Relaxed structures: W3MoSi8

One point defect at a time was put into W3MoSi8: Si vacancy (next to 3 Mo, 5 Si and 2 W); W vacancy (site 1 of 2); W vacancy (site 2 of 2). The perfect cell has 36 atoms. Its lattice was held, and the atoms relaxed.

A neutral Si vacancy (next to 3 Mo, 5 Si and 2 W) in W3MoSi8 (Cmmm), 36-atom cell, relaxed in PBE:
{"group": "Amm2", "cell": {"a": 9.124, "b": 13.69, "c": 7.869}, "sites": [["Mo", "2a", 0, 0, 0.6534], ["Mo", "4d", 0, 0.1719, 0.1704], ["Si", "2a", 0, 0, 0.3152], ["Si", "2b", 0.5, 0, 0.3328], ["Si", "2b", 0.5, 0, 0.9978], ["Si", "4c", 0.2323, 0, 0.8378], ["Si", "4c", 0.2489, 0, 0.5002], ["Si", "4d", 0, 0.1598, 0.836], ["Si", "4d", 0, 0.1664, 0.4986], ["Si", "4e", 0.5, 0.1658, 0.8336], ["Si", "4e", 0.5, 0.1665, 0.5006], ["Si", "8f", 0.2444, 0.1636, 0.0018], ["Si", "8f", 0.2481, 0.167, 0.3329], ["W", "2b", 0.5, 0, 0.6673], ["W", "4c", 0.2566, 0, 0.1692], ["W", "4e", 0.5, 0.1673, 0.1669], ["W", "8f", 0.252, 0.1671, 0.6666]]}

A neutral W vacancy (site 1 of 2) in W3MoSi8 (Cmmm), 36-atom cell, relaxed in PBE:
{"group": "Cmm2", "cell": {"a": 7.869, "b": 13.69, "c": 9.124}, "sites": [["Mo", "2b", 0, 0.5, 0.0011], ["Mo", "4e", 0, 0.1667, 0.9989], ["Si", "4d", 0.1599, 0, 0.992], ["Si", "4d", 0.1602, 0, 0.5075], ["Si", "4d", 0.1632, 0.5, 0.7508], ["Si", "4d", 0.1667, 0.5, 0.2494], ["Si", "8f", 0.1614, 0.1648, 0.7507], ["Si", "8f", 0.1659, 0.1653, 0.2494], ["Si", "8f", 0.1664, 0.3334, 0.9995], ["Si", "8f", 0.1666, 0.3334, 0.5003], ["W", "2a", 0, 0, 0.2492], ["W", "2b", 0, 0.5, 0.4994], ["W", "4e", 0, 0.1663, 0.5013], ["W", "4e", 0, 0.3315, 0.2498], ["W", "4e", 0, 0.335, 0.7503]]}

A neutral W vacancy (site 2 of 2) in W3MoSi8 (Cmmm), 36-atom cell, relaxed in PBE:
{"group": "Cmmm", "cell": {"a": 7.869, "b": 13.69, "c": 9.124}, "sites": [["Mo", "2a", 0, 0, 0], ["Mo", "4i", 0, 0.3314, 0], ["Si", "4g", 0.1667, 0.5, 0], ["Si", "4h", 0.1636, 0.5, 0.5], ["Si", "8o", 0.16, 0, 0.2572], ["Si", "8p", 0.166, 0.1653, 0], ["Si", "8q", 0.1616, 0.1648, 0.5], ["Si", "16r", 0.1663, 0.3333, 0.2498], ["W", "4j", 0, 0.335, 0.5], ["W", "4l", 0, 0.5, 0.2488], ["W", "8n", 0, 0.1664, 0.2509]]}
